Relaxed structures: HfGeSi2O8

In HfGeSi2O8, every Ge atom was replaced by C, Ti or Pb. Each began in the structure of HfGeSi2O8, and the atoms and the lattice relaxed within its symmetry.

HfCSi2O8 (P3), unstable to distortion according to a learned potential, relaxed in PBEsol (GPAW):
{"group": "P3", "cell": {"a": 4.831, "c": 8.965}, "sites": [["C", "1a", 0, 0, 0.0716], ["Hf", "1b", "1/3", "2/3", 0.5674], ["O", "1a", 0, 0, 0.2235], ["O", "1b", "1/3", "2/3", 0.7857], ["O", "3d", 0.0657, 0.3007, 0.0211], ["O", "3d", 0.3205, 0.3013, 0.4728], ["Si", "1a", 0, 0, 0.403], ["Si", "1b", "1/3", "2/3", 0.967]]}

HfTiSi2O8 (P3), relaxed in r2SCAN (VASP):
{"group": "P3", "cell": {"a": 5.622, "c": 9.29}, "sites": [["Hf", "1b", "1/3", "2/3", 0.5619], ["O", "1a", 0, 0, 0.2568], ["O", "1b", "1/3", "2/3", 0.7695], ["O", "3d", 0.0886, 0.7847, 0.4901], ["O", "3d", 0.1755, 0.8238, 0.0011], ["Si", "1a", 0, 0, 0.4314], ["Si", "1b", "1/3", "2/3", 0.9434], ["Ti", "1a", 0, 0, 0.0634]]}

HfTiSi2O8 (P3), relaxed in PBEsol (GPAW):
{"group": "P3", "cell": {"a": 5.642, "c": 9.345}, "sites": [["Hf", "1b", "1/3", "2/3", 0.5616], ["O", "1a", 0, 0, 0.2558], ["O", "1b", "1/3", "2/3", 0.7692], ["O", "3d", 0.0822, 0.7781, 0.49], ["O", "3d", 0.1747, 0.8248, 0.0017], ["Si", "1a", 0, 0, 0.4311], ["Si", "1b", "1/3", "2/3", 0.9437], ["Ti", "1a", 0, 0, 0.0637]]}

HfPbSi2O8 (P3), unstable to distortion according to a learned potential, relaxed in PBEsol (GPAW):
{"group": "P3", "cell": {"a": 5.517, "c": 9.584}, "sites": [["Hf", "1b", "1/3", "2/3", 0.5647], ["O", "1a", 0, 0, 0.2647], ["O", "1b", "1/3", "2/3", 0.7683], ["O", "3d", 0.056, 0.3819, 0.9977], ["O", "3d", 0.0599, 0.7572, 0.494], ["Pb", "1a", 0, 0, 0.0553], ["Si", "1a", 0, 0, 0.4334], ["Si", "1b", "1/3", "2/3", 0.9383]]}

HfTiSi2O8 (P3), held on the lattice of HfGeSi2O8, relaxed in r2SCAN (VASP):
{"group": "P3", "cell": {"a": 5.279, "c": 9.248}, "sites": [["Hf", "1b", "1/3", "2/3", 0.5619], ["O", "1a", 0, 0, 0.2575], ["O", "1b", "1/3", "2/3", 0.7688], ["O", "3d", 0.023, 0.7241, 0.4907], ["O", "3d", 0.0756, 0.3537, 0.0006], ["Si", "1a", 0, 0, 0.4315], ["Si", "1b", "1/3", "2/3", 0.9422], ["Ti", "1a", 0, 0, 0.0644]]}

HfTiSi2O8 (P3), held on the lattice of HfGeSi2O8, relaxed in PBEsol (GPAW):
{"group": "P3", "cell": {"a": 5.278, "c": 9.326}, "sites": [["Hf", "1b", "1/3", "2/3", 0.562], ["O", "1a", 0, 0, 0.2565], ["O", "1b", "1/3", "2/3", 0.7686], ["O", "3d", 0.0169, 0.7178, 0.4905], ["O", "3d", 0.0713, 0.3517, 0.0011], ["Si", "1a", 0, 0, 0.4309], ["Si", "1b", "1/3", "2/3", 0.9424], ["Ti", "1a", 0, 0, 0.0649]]}
